Relaxed structures: C6H14Cl4CoN2

In C6H14Cl4CoN2, every N atom was replaced by P, As or Sb. Each began in the structure of C6H14Cl4CoN2, and the atoms and the lattice relaxed within its symmetry.

C6H14Cl4CoN2 (P21/c), spin-polarized, relaxed in r2SCAN+D3(BJ) (our DFT code):
{"group": "P2_1/c", "cell": {"a": 9.347, "b": 6.663, "c": 18.136, "beta": 93.32}, "sites": [["C", "4e", 0.1044, 0.0952, 0.1231], ["C", "4e", 0.1512, 0.2328, 0.061], ["C", "4e", 0.2714, 0.2322, 0.7116], ["C", "4e", 0.3163, 0.0942, 0.6496], ["C", "4e", 0.3535, 0.523, 0.6433], ["C", "4e", 0.3979, 0.112, 0.0805], ["Cl", "4e", 0.0342, 0.089, 0.3301], ["Cl", "4e", 0.1955, 0.7237, 0.989], ["Cl", "4e", 0.308, 0.7285, 0.2963], ["Cl", "4e", 0.4001, 0.1721, 0.4148], ["Co", "4e", 0.2306, 0.5587, 0.8833], ["H", "4e", 0.0172, 0.1601, 0.1525], ["H", "4e", 0.074, 0.5535, 0.6031], ["H", "4e", 0.088, 0.1306, 0.557], ["H", "4e", 0.1473, 0.1565, 0.0079], ["H", "4e", 0.1801, 0.1729, 0.7388], ["H", "4e", 0.2, 0.5248, 0.7201], ["H", "4e", 0.2442, 0.5332, 0.1434], ["H", "4e", 0.3203, 0.6695, 0.6227], ["H", "4e", 0.3346, 0.1158, 0.5358], ["H", "4e", 0.3586, 0.2393, 0.2526], ["H", "4e", 0.3817, 0.0381, 0.0273], ["H", "4e", 0.4265, 0.0438, 0.6577], ["H", "4e", 0.4387, 0.5397, 0.6861], ["H", "4e", 0.4917, 0.662, 0.4109], ["N", "4e", 0.2285, 0.0698, 0.1783], ["N", "4e", 0.3037, 0.2067, 0.5782]]}

C6H14Cl4CoN2 (P21/c), spin-polarized, relaxed in rVV10 (our DFT code):
{"group": "P2_1/c", "cell": {"a": 9.344, "b": 6.675, "c": 18.181, "beta": 93.46}, "sites": [["C", "4e", 0.103, 0.0942, 0.1232], ["C", "4e", 0.1502, 0.2313, 0.0606], ["C", "4e", 0.2724, 0.2319, 0.7123], ["C", "4e", 0.317, 0.0932, 0.65], ["C", "4e", 0.355, 0.5252, 0.6434], ["C", "4e", 0.4, 0.1109, 0.0807], ["Cl", "4e", 0.0312, 0.0943, 0.3305], ["Cl", "4e", 0.1949, 0.7255, 0.9896], ["Cl", "4e", 0.3047, 0.7243, 0.2965], ["Cl", "4e", 0.4, 0.1735, 0.414], ["Co", "4e", 0.2282, 0.5584, 0.8834], ["H", "4e", 0.0156, 0.16, 0.1527], ["H", "4e", 0.0716, 0.5554, 0.6035], ["H", "4e", 0.0865, 0.1315, 0.5559], ["H", "4e", 0.1467, 0.1537, 0.0074], ["H", "4e", 0.1806, 0.1725, 0.7398], ["H", "4e", 0.2005, 0.5273, 0.7208], ["H", "4e", 0.2441, 0.5346, 0.1437], ["H", "4e", 0.321, 0.6721, 0.6225], ["H", "4e", 0.3353, 0.1153, 0.5353], ["H", "4e", 0.3604, 0.2394, 0.2536], ["H", "4e", 0.3844, 0.0367, 0.0271], ["H", "4e", 0.428, 0.042, 0.6581], ["H", "4e", 0.4408, 0.5428, 0.6865], ["H", "4e", 0.489, 0.6616, 0.4102], ["N", "4e", 0.2288, 0.0684, 0.1788], ["N", "4e", 0.3044, 0.2067, 0.578]]}

C6H14Cl4CoN2 (P21/c), spin-polarized, relaxed in r2SCAN+rVV10 (our DFT code):
{"group": "P2_1/c", "cell": {"a": 9.312, "b": 6.645, "c": 18.099, "beta": 93.45}, "sites": [["C", "4e", 0.1035, 0.0955, 0.1227], ["C", "4e", 0.1506, 0.2342, 0.0607], ["C", "4e", 0.2711, 0.2318, 0.7118], ["C", "4e", 0.3168, 0.0934, 0.6499], ["C", "4e", 0.3538, 0.523, 0.6434], ["C", "4e", 0.3982, 0.112, 0.0804], ["Cl", "4e", 0.0333, 0.0901, 0.3298], ["Cl", "4e", 0.1956, 0.7245, 0.9889], ["Cl", "4e", 0.3076, 0.7273, 0.2962], ["Cl", "4e", 0.4002, 0.1734, 0.4147], ["Co", "4e", 0.2304, 0.5586, 0.8831], ["H", "4e", 0.0157, 0.16, 0.1521], ["H", "4e", 0.0732, 0.5538, 0.6025], ["H", "4e", 0.0874, 0.1284, 0.5569], ["H", "4e", 0.1465, 0.1584, 0.0073], ["H", "4e", 0.1791, 0.172, 0.7389], ["H", "4e", 0.1991, 0.5252, 0.7201], ["H", "4e", 0.2447, 0.5349, 0.1436], ["H", "4e", 0.3208, 0.6704, 0.6229], ["H", "4e", 0.3351, 0.1142, 0.5358], ["H", "4e", 0.3584, 0.2393, 0.2533], ["H", "4e", 0.3813, 0.0377, 0.0271], ["H", "4e", 0.4277, 0.0435, 0.6583], ["H", "4e", 0.4395, 0.539, 0.6865], ["H", "4e", 0.4907, 0.6617, 0.4111], ["N", "4e", 0.228, 0.0699, 0.1783], ["N", "4e", 0.304, 0.2057, 0.5782]]}

C6H14Cl4CoN2 (P21/c), spin-polarized, relaxed in HSE06+D3 (VASP):
{"group": "P2_1/c", "cell": {"a": 9.472, "b": 6.732, "c": 18.27, "beta": 93.07}, "sites": [["C", "4e", 0.1078, 0.0947, 0.1242], ["C", "4e", 0.1527, 0.2289, 0.0619], ["C", "4e", 0.2723, 0.2329, 0.7102], ["C", "4e", 0.3144, 0.0966, 0.6482], ["C", "4e", 0.353, 0.52, 0.6427], ["C", "4e", 0.396, 0.1141, 0.0804], ["Cl", "4e", 0.0357, 0.0912, 0.331], ["Cl", "4e", 0.1938, 0.7234, 0.9886], ["Cl", "4e", 0.3096, 0.7349, 0.296], ["Cl", "4e", 0.4003, 0.1696, 0.4154], ["Co", "4e", 0.2303, 0.5571, 0.8837], ["H", "4e", 0.022, 0.1595, 0.1536], ["H", "4e", 0.0767, 0.5527, 0.605], ["H", "4e", 0.0888, 0.1372, 0.5572], ["H", "4e", 0.1486, 0.1515, 0.0095], ["H", "4e", 0.1825, 0.1748, 0.738], ["H", "4e", 0.204, 0.5225, 0.7198], ["H", "4e", 0.2425, 0.529, 0.1424], ["H", "4e", 0.3204, 0.6651, 0.6222], ["H", "4e", 0.3318, 0.1198, 0.5354], ["H", "4e", 0.3591, 0.2411, 0.2505], ["H", "4e", 0.3816, 0.0401, 0.0277], ["H", "4e", 0.4228, 0.0444, 0.6557], ["H", "4e", 0.4376, 0.5373, 0.6846], ["H", "4e", 0.4953, 0.6649, 0.4112], ["N", "4e", 0.2306, 0.0711, 0.178], ["N", "4e", 0.3021, 0.2088, 0.5779]]}

C6H14Cl4CoP2 (P21/c), spin-polarized, relaxed in r2SCAN+D3(BJ) (our DFT code):
{"group": "P2_1/c", "cell": {"a": 9.371, "b": 7.136, "c": 18.298, "beta": 90.89}, "sites": [["C", "4e", 0.0971, 0.0623, 0.0758], ["C", "4e", 0.1711, 0.2397, 0.7082], ["C", "4e", 0.1872, 0.2149, 0.037], ["C", "4e", 0.2948, 0.1289, 0.6732], ["C", "4e", 0.3343, 0.5621, 0.6659], ["C", "4e", 0.4288, 0.0475, 0.1114], ["Cl", "4e", 0.0251, 0.0972, 0.381], ["Cl", "4e", 0.2055, 0.6769, 0.3096], ["Cl", "4e", 0.2881, 0.6911, 0.9961], ["Cl", "4e", 0.4045, 0.1216, 0.3532], ["Co", "4e", 0.2275, 0.5737, 0.8853], ["H", "4e", 0.0153, 0.6015, 0.4239], ["H", "4e", 0.0648, 0.5876, 0.7074], ["H", "4e", 0.0702, 0.168, 0.6975], ["H", "4e", 0.1085, 0.5735, 0.5491], ["H", "4e", 0.1272, 0.1548, 0.5315], ["H", "4e", 0.1891, 0.2482, 0.267], ["H", "4e", 0.2163, 0.1689, 0.9823], ["H", "4e", 0.2599, 0.5143, 0.1631], ["H", "4e", 0.33, 0.7087, 0.65], ["H", "4e", 0.3776, 0.554, 0.7215], ["H", "4e", 0.3883, 0.1254, 0.7092], ["H", "4e", 0.44, 0.5336, 0.5613], ["H", "4e", 0.441, 0.1179, 0.5483], ["H", "4e", 0.4649, 0.5716, 0.3652], ["P", "4e", 0.1553, 0.0306, 0.1691], ["P", "4e", 0.3484, 0.231, 0.5878]]}

C6H14Cl4CoP2 (P21/c), spin-polarized, relaxed in rVV10 (our DFT code):
{"group": "P2_1/c", "cell": {"a": 9.417, "b": 7.147, "c": 18.278, "beta": 90.74}, "sites": [["C", "4e", 0.1007, 0.0588, 0.075], ["C", "4e", 0.1708, 0.2399, 0.7091], ["C", "4e", 0.1914, 0.2124, 0.0365], ["C", "4e", 0.2952, 0.1282, 0.6745], ["C", "4e", 0.3376, 0.564, 0.6681], ["C", "4e", 0.4329, 0.0456, 0.1133], ["Cl", "4e", 0.0228, 0.096, 0.3835], ["Cl", "4e", 0.2035, 0.6713, 0.3119], ["Cl", "4e", 0.2941, 0.6894, 0.9983], ["Cl", "4e", 0.4024, 0.1221, 0.3528], ["Co", "4e", 0.2261, 0.5751, 0.887], ["H", "4e", 0.0121, 0.5977, 0.425], ["H", "4e", 0.0659, 0.5926, 0.7081], ["H", "4e", 0.0698, 0.1689, 0.6973], ["H", "4e", 0.1131, 0.5778, 0.5484], ["H", "4e", 0.1309, 0.157, 0.5304], ["H", "4e", 0.1869, 0.2484, 0.2685], ["H", "4e", 0.2223, 0.166, 0.9816], ["H", "4e", 0.2601, 0.5154, 0.1637], ["H", "4e", 0.3346, 0.7121, 0.6529], ["H", "4e", 0.3791, 0.5529, 0.7244], ["H", "4e", 0.3879, 0.1237, 0.7114], ["H", "4e", 0.4447, 0.5362, 0.5628], ["H", "4e", 0.4463, 0.118, 0.5492], ["H", "4e", 0.4607, 0.5704, 0.3631], ["P", "4e", 0.1568, 0.0274, 0.1698], ["P", "4e", 0.3522, 0.2314, 0.5885]]}

C6H14Cl4CoP2 (P21/c), spin-polarized, relaxed in r2SCAN+rVV10 (our DFT code):
{"group": "P2_1/c", "cell": {"a": 9.35, "b": 7.135, "c": 18.25, "beta": 90.91}, "sites": [["C", "4e", 0.0964, 0.0628, 0.0756], ["C", "4e", 0.1712, 0.2384, 0.7084], ["C", "4e", 0.1871, 0.2151, 0.0367], ["C", "4e", 0.2958, 0.1285, 0.6732], ["C", "4e", 0.334, 0.5621, 0.6662], ["C", "4e", 0.4292, 0.047, 0.1115], ["Cl", "4e", 0.0244, 0.0982, 0.3807], ["Cl", "4e", 0.2053, 0.6772, 0.3095], ["Cl", "4e", 0.2874, 0.6909, 0.9965], ["Cl", "4e", 0.4044, 0.1229, 0.3535], ["Co", "4e", 0.2271, 0.573, 0.8853], ["H", "4e", 0.0164, 0.6023, 0.4242], ["H", "4e", 0.0637, 0.5863, 0.7079], ["H", "4e", 0.0703, 0.1662, 0.6972], ["H", "4e", 0.1078, 0.5735, 0.549], ["H", "4e", 0.1271, 0.1541, 0.5311], ["H", "4e", 0.1888, 0.2499, 0.2674], ["H", "4e", 0.2162, 0.1688, 0.9818], ["H", "4e", 0.2616, 0.5152, 0.1632], ["H", "4e", 0.329, 0.709, 0.6502], ["H", "4e", 0.3775, 0.5542, 0.722], ["H", "4e", 0.3897, 0.1259, 0.7094], ["H", "4e", 0.4405, 0.5345, 0.5612], ["H", "4e", 0.4422, 0.1187, 0.5478], ["H", "4e", 0.4641, 0.571, 0.3649], ["P", "4e", 0.1547, 0.0314, 0.1693], ["P", "4e", 0.349, 0.2312, 0.5876]]}

C6H14Cl4CoP2 (P21/c), spin-polarized, relaxed in HSE06+D3 (VASP):
{"group": "P2_1/c", "cell": {"a": 9.504, "b": 7.192, "c": 18.541, "beta": 90.74}, "sites": [["C", "4e", 0.1024, 0.0631, 0.0759], ["C", "4e", 0.1715, 0.2406, 0.7067], ["C", "4e", 0.1913, 0.2142, 0.0381], ["C", "4e", 0.292, 0.1289, 0.6723], ["C", "4e", 0.3347, 0.5585, 0.6659], ["C", "4e", 0.4284, 0.0508, 0.1129], ["Cl", "4e", 0.0277, 0.0941, 0.3827], ["Cl", "4e", 0.2041, 0.6763, 0.3105], ["Cl", "4e", 0.2931, 0.6923, 0.9955], ["Cl", "4e", 0.4044, 0.1178, 0.3509], ["Co", "4e", 0.2291, 0.5754, 0.8858], ["H", "4e", 0.0086, 0.6017, 0.4239], ["H", "4e", 0.0691, 0.5853, 0.7054], ["H", "4e", 0.0712, 0.1715, 0.6963], ["H", "4e", 0.1138, 0.5718, 0.5496], ["H", "4e", 0.1319, 0.1566, 0.5322], ["H", "4e", 0.1886, 0.2466, 0.2648], ["H", "4e", 0.2217, 0.1689, 0.9843], ["H", "4e", 0.2558, 0.5119, 0.1611], ["H", "4e", 0.3313, 0.7043, 0.6504], ["H", "4e", 0.3755, 0.5497, 0.7211], ["H", "4e", 0.3836, 0.1207, 0.7082], ["H", "4e", 0.4394, 0.1178, 0.5507], ["H", "4e", 0.4417, 0.5292, 0.5635], ["H", "4e", 0.4674, 0.5764, 0.3635], ["P", "4e", 0.1584, 0.0322, 0.1679], ["P", "4e", 0.3481, 0.2312, 0.5891]]}

C6H14Cl4CoAs2 (P21/c), spin-polarized, relaxed in r2SCAN+D3(BJ) (our DFT code):
{"group": "P2_1/c", "cell": {"a": 9.247, "b": 7.394, "c": 18.435, "beta": 91.53}, "sites": [["As", "4e", 0.1526, 0.0365, 0.1746], ["As", "4e", 0.3531, 0.2309, 0.5832], ["C", "4e", 0.0892, 0.0636, 0.0746], ["C", "4e", 0.1639, 0.2257, 0.0391], ["C", "4e", 0.1801, 0.2204, 0.71], ["C", "4e", 0.3155, 0.1344, 0.6784], ["C", "4e", 0.3477, 0.5556, 0.6683], ["C", "4e", 0.427, 0.0296, 0.1045], ["Cl", "4e", 0.0217, 0.1125, 0.3721], ["Cl", "4e", 0.21, 0.6941, 0.312], ["Cl", "4e", 0.2696, 0.6723, 0.9979], ["Cl", "4e", 0.4028, 0.1289, 0.3601], ["Co", "4e", 0.2216, 0.5611, 0.8858], ["H", "4e", 0.0277, 0.5823, 0.4261], ["H", "4e", 0.058, 0.579, 0.7183], ["H", "4e", 0.0837, 0.1456, 0.6929], ["H", "4e", 0.1036, 0.149, 0.5457], ["H", "4e", 0.1156, 0.5643, 0.5487], ["H", "4e", 0.1771, 0.2034, 0.9812], ["H", "4e", 0.1891, 0.2252, 0.7689], ["H", "4e", 0.3019, 0.5111, 0.174], ["H", "4e", 0.343, 0.7016, 0.6624], ["H", "4e", 0.3998, 0.5238, 0.7205], ["H", "4e", 0.4106, 0.5512, 0.5554], ["H", "4e", 0.4122, 0.1625, 0.7115], ["H", "4e", 0.4544, 0.1262, 0.5384], ["H", "4e", 0.4575, 0.5404, 0.3829]]}

C6H14Cl4CoAs2 (P21/c), spin-polarized, relaxed in rVV10 (our DFT code):
{"group": "P2_1/c", "cell": {"a": 9.374, "b": 7.389, "c": 18.336, "beta": 90.97}, "sites": [["As", "4e", 0.1554, 0.0282, 0.1751], ["As", "4e", 0.3599, 0.2336, 0.5842], ["C", "4e", 0.0968, 0.0563, 0.0726], ["C", "4e", 0.1734, 0.2184, 0.037], ["C", "4e", 0.1788, 0.2239, 0.7114], ["C", "4e", 0.314, 0.1353, 0.6808], ["C", "4e", 0.3521, 0.5631, 0.671], ["C", "4e", 0.435, 0.0244, 0.1079], ["Cl", "4e", 0.0199, 0.1042, 0.3767], ["Cl", "4e", 0.2044, 0.6812, 0.3154], ["Cl", "4e", 0.2809, 0.6701, 0.0014], ["Cl", "4e", 0.3996, 0.1221, 0.3572], ["Co", "4e", 0.2201, 0.5676, 0.8879], ["H", "4e", 0.0191, 0.5764, 0.428], ["H", "4e", 0.06, 0.5919, 0.7186], ["H", "4e", 0.083, 0.1508, 0.6931], ["H", "4e", 0.1131, 0.1552, 0.5423], ["H", "4e", 0.1231, 0.5731, 0.5468], ["H", "4e", 0.1845, 0.2294, 0.7711], ["H", "4e", 0.1915, 0.1941, 0.9788], ["H", "4e", 0.299, 0.5109, 0.1756], ["H", "4e", 0.3483, 0.7102, 0.6647], ["H", "4e", 0.399, 0.5307, 0.7246], ["H", "4e", 0.4083, 0.1614, 0.7154], ["H", "4e", 0.4244, 0.557, 0.5581], ["H", "4e", 0.4515, 0.5392, 0.3774], ["H", "4e", 0.4659, 0.1304, 0.5394]]}

C6H14Cl4CoAs2 (P21/c), spin-polarized, relaxed in r2SCAN+rVV10 (our DFT code):
{"group": "P2_1/c", "cell": {"a": 9.215, "b": 7.398, "c": 18.38, "beta": 91.54}, "sites": [["As", "4e", 0.1522, 0.0371, 0.1748], ["As", "4e", 0.3534, 0.2308, 0.5829], ["C", "4e", 0.0884, 0.0638, 0.0745], ["C", "4e", 0.1631, 0.2261, 0.0389], ["C", "4e", 0.1803, 0.2198, 0.7102], ["C", "4e", 0.3165, 0.1345, 0.6786], ["C", "4e", 0.3479, 0.5556, 0.6684], ["C", "4e", 0.4273, 0.0294, 0.1042], ["Cl", "4e", 0.0207, 0.1134, 0.3718], ["Cl", "4e", 0.2105, 0.6945, 0.3118], ["Cl", "4e", 0.2687, 0.6718, 0.9983], ["Cl", "4e", 0.4026, 0.13, 0.3607], ["Co", "4e", 0.221, 0.5605, 0.8859], ["H", "4e", 0.0291, 0.5821, 0.4262], ["H", "4e", 0.057, 0.5781, 0.7189], ["H", "4e", 0.0837, 0.1447, 0.6928], ["H", "4e", 0.1026, 0.1484, 0.5456], ["H", "4e", 0.1153, 0.5643, 0.5486], ["H", "4e", 0.1762, 0.2039, 0.9807], ["H", "4e", 0.1892, 0.2242, 0.7694], ["H", "4e", 0.3035, 0.5112, 0.1744], ["H", "4e", 0.3427, 0.7017, 0.6624], ["H", "4e", 0.4006, 0.5238, 0.7207], ["H", "4e", 0.4106, 0.5515, 0.555], ["H", "4e", 0.4137, 0.1638, 0.7117], ["H", "4e", 0.4553, 0.1267, 0.5377], ["H", "4e", 0.4566, 0.5401, 0.3833]]}

C6H14Cl4CoAs2 (P21/c), spin-polarized, relaxed in HSE06+D3 (VASP):
{"group": "P2_1/c", "cell": {"a": 9.412, "b": 7.435, "c": 18.653, "beta": 91.53}, "sites": [["As", "4e", 0.1568, 0.0361, 0.1734], ["As", "4e", 0.3514, 0.2308, 0.5844], ["C", "4e", 0.0929, 0.0644, 0.0751], ["C", "4e", 0.1671, 0.2243, 0.0398], ["C", "4e", 0.1815, 0.2233, 0.7095], ["C", "4e", 0.3127, 0.1348, 0.6781], ["C", "4e", 0.3486, 0.554, 0.6677], ["C", "4e", 0.427, 0.033, 0.1054], ["Cl", "4e", 0.0248, 0.1048, 0.3736], ["Cl", "4e", 0.2097, 0.6907, 0.3121], ["Cl", "4e", 0.2734, 0.6783, 0.9975], ["Cl", "4e", 0.4034, 0.1228, 0.3594], ["Co", "4e", 0.2239, 0.5663, 0.8863], ["H", "4e", 0.0218, 0.5844, 0.4246], ["H", "4e", 0.0648, 0.581, 0.7165], ["H", "4e", 0.0855, 0.1499, 0.6937], ["H", "4e", 0.1074, 0.1509, 0.5454], ["H", "4e", 0.1168, 0.5632, 0.5492], ["H", "4e", 0.1817, 0.2008, 0.9828], ["H", "4e", 0.1914, 0.2303, 0.7678], ["H", "4e", 0.2969, 0.5095, 0.1732], ["H", "4e", 0.3447, 0.6992, 0.6612], ["H", "4e", 0.3987, 0.5239, 0.7196], ["H", "4e", 0.4083, 0.159, 0.7109], ["H", "4e", 0.4133, 0.5468, 0.5566], ["H", "4e", 0.4492, 0.1233, 0.5403], ["H", "4e", 0.4598, 0.5464, 0.3816]]}

C6H14Cl4CoSb2 (P21/c), spin-polarized, relaxed in r2SCAN+D3(BJ) (our DFT code):
{"group": "P2_1/c", "cell": {"a": 10.031, "b": 7.16, "c": 19.27, "beta": 94.23}, "sites": [["C", "4e", 0.0755, 0.1213, 0.1027], ["C", "4e", 0.1403, 0.2395, 0.0478], ["C", "4e", 0.2817, 0.2397, 0.2407], ["C", "4e", 0.2985, 0.1007, 0.6894], ["C", "4e", 0.3839, 0.5797, 0.6433], ["C", "4e", 0.4208, 0.048, 0.0841], ["Cl", "4e", 0.0412, 0.0672, 0.348], ["Cl", "4e", 0.2111, 0.7185, 0.9922], ["Cl", "4e", 0.3492, 0.7002, 0.8162], ["Cl", "4e", 0.3658, 0.2067, 0.4274], ["Co", "4e", 0.2367, 0.5441, 0.8973], ["H", "4e", 0.0053, 0.2057, 0.1299], ["H", "4e", 0.0208, 0.0042, 0.0783], ["H", "4e", 0.0801, 0.1382, 0.5337], ["H", "4e", 0.108, 0.6633, 0.7199], ["H", "4e", 0.1564, 0.1588, 0.0013], ["H", "4e", 0.2063, 0.0198, 0.682], ["H", "4e", 0.2192, 0.2215, 0.7821], ["H", "4e", 0.377, 0.189, 0.2642], ["H", "4e", 0.3779, 0.7239, 0.6256], ["H", "4e", 0.3787, 0.0078, 0.7092], ["H", "4e", 0.3797, 0.5063, 0.5342], ["H", "4e", 0.4349, 0.0053, 0.5583], ["H", "4e", 0.4564, 0.5709, 0.6881], ["H", "4e", 0.4713, 0.5597, 0.4164], ["Sb", "4e", 0.2017, 0.0004, 0.186], ["Sb", "4e", 0.3379, 0.1772, 0.5846]]}

C6H14Cl4CoSb2 (P21/c), spin-polarized, relaxed in rVV10 (our DFT code):
{"group": "P2_1/c", "cell": {"a": 10.033, "b": 7.149, "c": 19.409, "beta": 94.29}, "sites": [["C", "4e", 0.0722, 0.1188, 0.101], ["C", "4e", 0.1379, 0.2414, 0.0476], ["C", "4e", 0.2803, 0.2414, 0.2417], ["C", "4e", 0.2987, 0.0977, 0.691], ["C", "4e", 0.3842, 0.5833, 0.6436], ["C", "4e", 0.4218, 0.0448, 0.0845], ["Cl", "4e", 0.0387, 0.0673, 0.3476], ["Cl", "4e", 0.2095, 0.7207, 0.9933], ["Cl", "4e", 0.3456, 0.7101, 0.8162], ["Cl", "4e", 0.3673, 0.202, 0.4267], ["Co", "4e", 0.2347, 0.5493, 0.8972], ["H", "4e", 0.0013, 0.6998, 0.3724], ["H", "4e", 0.0214, 0.502, 0.576], ["H", "4e", 0.0787, 0.1331, 0.5348], ["H", "4e", 0.1023, 0.6693, 0.7188], ["H", "4e", 0.1546, 0.164, 0.0003], ["H", "4e", 0.2065, 0.015, 0.6833], ["H", "4e", 0.216, 0.2207, 0.7826], ["H", "4e", 0.3753, 0.1883, 0.2656], ["H", "4e", 0.3769, 0.7285, 0.626], ["H", "4e", 0.3799, 0.5088, 0.5346], ["H", "4e", 0.3803, 0.0056, 0.7109], ["H", "4e", 0.4403, 0.0008, 0.56], ["H", "4e", 0.4567, 0.5749, 0.6887], ["H", "4e", 0.4696, 0.5572, 0.4158], ["Sb", "4e", 0.1987, 0.5019, 0.6862], ["Sb", "4e", 0.3389, 0.1745, 0.5853]]}

C6H14Cl4CoSb2 (P21/c), spin-polarized, relaxed in r2SCAN+rVV10 (our DFT code):
{"group": "P2_1/c", "cell": {"a": 10.014, "b": 7.14, "c": 19.245, "beta": 94.06}, "sites": [["C", "4e", 0.0753, 0.121, 0.1027], ["C", "4e", 0.1399, 0.2405, 0.0477], ["C", "4e", 0.2823, 0.2406, 0.2406], ["C", "4e", 0.2986, 0.0991, 0.6893], ["C", "4e", 0.3847, 0.5795, 0.6431], ["C", "4e", 0.421, 0.0486, 0.0835], ["Cl", "4e", 0.0409, 0.0679, 0.3485], ["Cl", "4e", 0.2113, 0.7197, 0.9922], ["Cl", "4e", 0.3501, 0.7009, 0.8163], ["Cl", "4e", 0.3654, 0.2078, 0.4271], ["Co", "4e", 0.2367, 0.5442, 0.8972], ["H", "4e", 0.0044, 0.2048, 0.13], ["H", "4e", 0.0213, 0.0028, 0.0782], ["H", "4e", 0.0793, 0.1366, 0.5339], ["H", "4e", 0.1085, 0.6637, 0.7205], ["H", "4e", 0.1559, 0.1601, 0.0009], ["H", "4e", 0.2061, 0.0181, 0.6821], ["H", "4e", 0.2199, 0.2206, 0.7824], ["H", "4e", 0.378, 0.1897, 0.2639], ["H", "4e", 0.3789, 0.7243, 0.6254], ["H", "4e", 0.3791, 0.0058, 0.7088], ["H", "4e", 0.3794, 0.506, 0.5337], ["H", "4e", 0.4356, 0.0036, 0.5577], ["H", "4e", 0.4576, 0.5702, 0.6878], ["H", "4e", 0.4708, 0.5608, 0.4174], ["Sb", "4e", 0.2021, 0.0006, 0.186], ["Sb", "4e", 0.3378, 0.1759, 0.5842]]}

C6H14Cl4CoSb2 (P21/c), spin-polarized, relaxed in HSE06+D3 (VASP):
{"group": "P2_1/c", "cell": {"a": 10.153, "b": 7.291, "c": 19.465, "beta": 95.26}, "sites": [["C", "4e", 0.0797, 0.1228, 0.0987], ["C", "4e", 0.1421, 0.2454, 0.0463], ["C", "4e", 0.2802, 0.2418, 0.2379], ["C", "4e", 0.2967, 0.1021, 0.6873], ["C", "4e", 0.3835, 0.5722, 0.6418], ["C", "4e", 0.4213, 0.0547, 0.0844], ["Cl", "4e", 0.0435, 0.0608, 0.3433], ["Cl", "4e", 0.2165, 0.72, 0.9879], ["Cl", "4e", 0.3523, 0.6913, 0.8132], ["Cl", "4e", 0.3681, 0.2042, 0.4282], ["Co", "4e", 0.24, 0.5428, 0.8945], ["H", "4e", 0.0067, 0.1998, 0.1246], ["H", "4e", 0.0297, 0.0056, 0.0731], ["H", "4e", 0.0829, 0.132, 0.535], ["H", "4e", 0.1132, 0.6546, 0.7155], ["H", "4e", 0.1549, 0.1735, 0.9984], ["H", "4e", 0.2046, 0.0248, 0.6782], ["H", "4e", 0.216, 0.2213, 0.7775], ["H", "4e", 0.3741, 0.1938, 0.2631], ["H", "4e", 0.3747, 0.0087, 0.7076], ["H", "4e", 0.3753, 0.7127, 0.6233], ["H", "4e", 0.3823, 0.0023, 0.0342], ["H", "4e", 0.4292, 0.0058, 0.5582], ["H", "4e", 0.4555, 0.5678, 0.6868], ["H", "4e", 0.4719, 0.5683, 0.4144], ["Sb", "4e", 0.2045, 0.0074, 0.1825], ["Sb", "4e", 0.3375, 0.1775, 0.5846]]}
